Relaxed structures: TaNb3N4

In TaNb3N4, one Nb atom in 12 (site 2 of 2) was replaced by V, Sn or Hf. All runs used one cell of 32 atoms, in which the atoms and the lattice relaxed.

V substituting for Nb (site 2 of 2) in TaNb3N4 (P-6m2), 1 in 12, relaxed in PBE (VASP):
{"group": "P-6m2", "cell": {"a": 5.894, "c": 11.495}, "sites": [["N", "2h", "1/3", "2/3", 0.1241], ["N", "2h", "1/3", "2/3", 0.3751], ["N", "6n", 0.3299, 0.1649, 0.1222], ["N", "6n", 0.3326, 0.1663, 0.3746], ["Nb", "2g", 0, 0, 0.2467], ["Nb", "3j", 0.5006, 0.0012, 0], ["Nb", "6n", 0.5, 0, 0.2486], ["Ta", "1b", 0, 0, 0.5], ["Ta", "3k", 0.5, 0.0001, 0.5], ["V", "1a", 0, 0, 0]]}

Sn substituting for Nb (site 2 of 2) in TaNb3N4 (P-6m2), 1 in 12, relaxed in PBE (VASP):
{"group": "P-6m2", "cell": {"a": 5.933, "c": 11.643}, "sites": [["N", "2h", "1/3", "2/3", 0.1238], ["N", "2h", "1/3", "2/3", 0.3775], ["N", "6n", 0.334, 0.167, 0.3773], ["N", "6n", 0.3474, 0.1737, 0.1357], ["Nb", "2g", 0, 0, 0.2528], ["Nb", "3j", 0.0014, 0.5007, 0], ["Nb", "6n", 0.5014, 0.0027, 0.2515], ["Sn", "1a", 0, 0, 0], ["Ta", "1b", 0, 0, 0.5], ["Ta", "3k", 0.0009, 0.5004, 0.5]]}

Hf substituting for Nb (site 2 of 2) in TaNb3N4 (P-6m2), 1 in 12, relaxed in PBE (VASP):
{"group": "P-6m2", "cell": {"a": 5.93, "c": 11.549}, "sites": [["Hf", "1a", 0, 0, 0], ["N", "2h", "1/3", "2/3", 0.1249], ["N", "2h", "1/3", "2/3", 0.3758], ["N", "6n", 0.334, 0.167, 0.376], ["N", "6n", 0.3344, 0.1672, 0.1275], ["Nb", "2g", 0, 0, 0.2506], ["Nb", "3j", 0.001, 0.5005, 0], ["Nb", "6n", 0.5005, 0.0011, 0.2498], ["Ta", "1b", 0, 0, 0.5], ["Ta", "3k", 0.0002, 0.5001, 0.5]]}
